Relaxed structures: ZnGa2O4

In ZnGa2O4, one Zn atom in 8 was replaced by Ca, Sc or Zr. All runs used one cell of 56 atoms, in which the atoms and the lattice relaxed.

Ca substituting for Zn in ZnGa2O4 (Fd-3m), 1 in 8, relaxed in r2SCAN:
{"group": "P-43m", "cell": {"a": 8.374}, "sites": [["Ca", "1a", 0, 0, 0], ["Ga", "4e", 0.3758, 0.3758, 0.6242], ["Ga", "12i", 0.128, 0.128, 0.6209], ["O", "4e", 0.1476, 0.1476, 0.8524], ["O", "4e", 0.387, 0.387, 0.387], ["O", "12i", 0.1127, 0.1127, 0.3853], ["O", "12i", 0.1384, 0.3664, 0.6336], ["Zn", "3c", 0, 0.5, 0.5], ["Zn", "4e", 0.2514, 0.2514, 0.2514]]}

Ca substituting for Zn in ZnGa2O4 (Fd-3m), 1 in 8, relaxed in PBEsol:
{"group": "P-43m", "cell": {"a": 8.385}, "sites": [["Ca", "1a", 0, 0, 0], ["Ga", "4e", 0.3757, 0.3757, 0.6243], ["Ga", "12i", 0.1279, 0.1279, 0.621], ["O", "4e", 0.1471, 0.1471, 0.8529], ["O", "4e", 0.3867, 0.3867, 0.3867], ["O", "12i", 0.113, 0.113, 0.385], ["O", "12i", 0.138, 0.3666, 0.6334], ["Zn", "3c", 0, 0.5, 0.5], ["Zn", "4e", 0.2514, 0.2514, 0.2514]]}

Sc substituting for Zn in ZnGa2O4 (Fd-3m), 1 in 8, relaxed in r2SCAN:
{"group": "P-43m", "cell": {"a": 8.375}, "sites": [["Ga", "4e", 0.3753, 0.3753, 0.6247], ["Ga", "12i", 0.1264, 0.1264, 0.621], ["O", "4e", 0.1369, 0.1369, 0.8631], ["O", "4e", 0.387, 0.387, 0.387], ["O", "12i", 0.1125, 0.1125, 0.385], ["O", "12i", 0.1366, 0.3629, 0.6371], ["Sc", "1a", 0, 0, 0], ["Zn", "3c", 0, 0.5, 0.5], ["Zn", "4e", 0.2514, 0.2514, 0.2514]]}

Sc substituting for Zn in ZnGa2O4 (Fd-3m), 1 in 8, relaxed in PBEsol:
{"group": "P-43m", "cell": {"a": 8.385}, "sites": [["Ga", "4e", 0.3753, 0.3753, 0.6247], ["Ga", "12i", 0.1263, 0.1263, 0.6211], ["O", "4e", 0.1364, 0.1364, 0.8636], ["O", "4e", 0.3867, 0.3867, 0.3867], ["O", "12i", 0.1128, 0.1128, 0.3846], ["O", "12i", 0.1363, 0.3632, 0.6368], ["Sc", "1a", 0, 0, 0], ["Zn", "3c", 0, 0.5, 0.5], ["Zn", "4e", 0.2513, 0.2513, 0.2513]]}

Zr substituting for Zn in ZnGa2O4 (Fd-3m), 1 in 8, relaxed in r2SCAN:
{"group": "P-43m", "cell": {"a": 8.416}, "sites": [["Ga", "4e", 0.3756, 0.3756, 0.6244], ["Ga", "12i", 0.1273, 0.1273, 0.6172], ["O", "4e", 0.1355, 0.1355, 0.8645], ["O", "4e", 0.3872, 0.3872, 0.3872], ["O", "12i", 0.1117, 0.1117, 0.3835], ["O", "12i", 0.1365, 0.3619, 0.6381], ["Zn", "3c", 0, 0.5, 0.5], ["Zn", "4e", 0.2521, 0.2521, 0.2521], ["Zr", "1a", 0, 0, 0]]}

Zr substituting for Zn in ZnGa2O4 (Fd-3m), 1 in 8, relaxed in PBEsol:
{"group": "P-43m", "cell": {"a": 8.425}, "sites": [["Ga", "4e", 0.3756, 0.3756, 0.6244], ["Ga", "12i", 0.1272, 0.1272, 0.6172], ["O", "4e", 0.135, 0.135, 0.865], ["O", "4e", 0.3869, 0.3869, 0.3869], ["O", "12i", 0.112, 0.112, 0.3831], ["O", "12i", 0.1361, 0.3621, 0.6379], ["Zn", "3c", 0, 0.5, 0.5], ["Zn", "4e", 0.252, 0.252, 0.252], ["Zr", "1a", 0, 0, 0]]}
